Relaxed structures: SrLaAgSe3

In SrLaAgSe3, a fraction x of the Se atoms was replaced by S. Every composition used one cell of 12 atoms with 6 of these sites, and the atoms and the lattice relaxed.

Sr2La2Ag2Se5S (C2/m), relaxed in PBEsol (our DFT code):
{"group": "C2/m", "cell": {"a": 18.522, "b": 4.176, "c": 8.449, "beta": 103.79}, "sites": [["Ag", "4i", 0.0299, 0, 0.7175], ["La", "4i", 0.1647, 0.5, 0.5987], ["S", "2a", 0, 0, 0], ["Se", "2d", 0, 0.5, 0.5], ["Se", "4i", 0.1701, 0, 0.3514], ["Se", "4i", 0.1772, 0, 0.8496], ["Sr", "4i", 0.1194, 0.5, 0.0724]]}

Sr2La2Ag2Se3S3 (Cm), relaxed in PBEsol (our DFT code):
{"group": "Cm", "cell": {"a": 18.042, "b": 4.138, "c": 8.452, "beta": 104.48}, "sites": [["Ag", "2a", 0.0202, 0, 0.705], ["Ag", "2a", 0.4795, 0.5, 0.2937], ["La", "2a", 0.1609, 0.5, 0.5996], ["La", "2a", 0.3386, 0, 0.4089], ["S", "2a", 0.0026, 0, 0.0027], ["S", "2a", 0.1691, 0, 0.831], ["S", "2a", 0.4994, 0, 0.4982], ["Se", "2a", 0.1682, 0, 0.3508], ["Se", "2a", 0.3221, 0.5, 0.155], ["Se", "2a", 0.332, 0.5, 0.6553], ["Sr", "2a", 0.1265, 0.5, 0.0642], ["Sr", "2a", 0.381, 0, 0.9357]]}

Sr2La2Ag2SeS5 (Cm), relaxed in PBEsol (our DFT code):
{"group": "Cm", "cell": {"a": 17.89, "b": 4.083, "c": 8.336, "beta": 104.41}, "sites": [["Ag", "2a", 0.0247, 0, 0.7089], ["Ag", "2a", 0.4787, 0.5, 0.2923], ["La", "2a", 0.165, 0.5, 0.6005], ["La", "2a", 0.3392, 0, 0.4095], ["S", "2a", 0.0017, 0.5, 0.5055], ["S", "2a", 0.1769, 0, 0.8403], ["S", "2a", 0.3283, 0.5, 0.6465], ["S", "2a", 0.3284, 0.5, 0.1686], ["S", "2a", 0.4968, 0.5, 0.9935], ["Se", "2a", 0.1673, 0, 0.3451], ["Sr", "2a", 0.1226, 0.5, 0.0602], ["Sr", "2a", 0.3704, 0, 0.9288]]}

SrLaAgS3 (C2/m), relaxed in PBEsol (our DFT code):
{"group": "C2/m", "cell": {"a": 17.844, "b": 4.056, "c": 8.257, "beta": 104.57}, "sites": [["Ag", "4i", 0.0256, 0, 0.7102], ["La", "4i", 0.1639, 0.5, 0.5926], ["S", "2a", 0, 0, 0], ["S", "2d", 0, 0.5, 0.5], ["S", "4i", 0.1714, 0, 0.3519], ["S", "4i", 0.1762, 0, 0.8376], ["Sr", "4i", 0.1278, 0.5, 0.0706]]}

SrLaAgS3 (C2/m), relaxed in MS-B86bl (VASP):
{"group": "C2/m", "cell": {"a": 18.29, "b": 4.123, "c": 8.431, "beta": 104.15}, "sites": [["Ag", "4i", 0.0261, 0, 0.7111], ["La", "4i", 0.1629, 0.5, 0.5888], ["S", "2a", 0, 0, 0], ["S", "2d", 0, 0.5, 0.5], ["S", "4i", 0.1737, 0, 0.3523], ["S", "4i", 0.1745, 0, 0.8306], ["Sr", "4i", 0.1272, 0.5, 0.069]]}
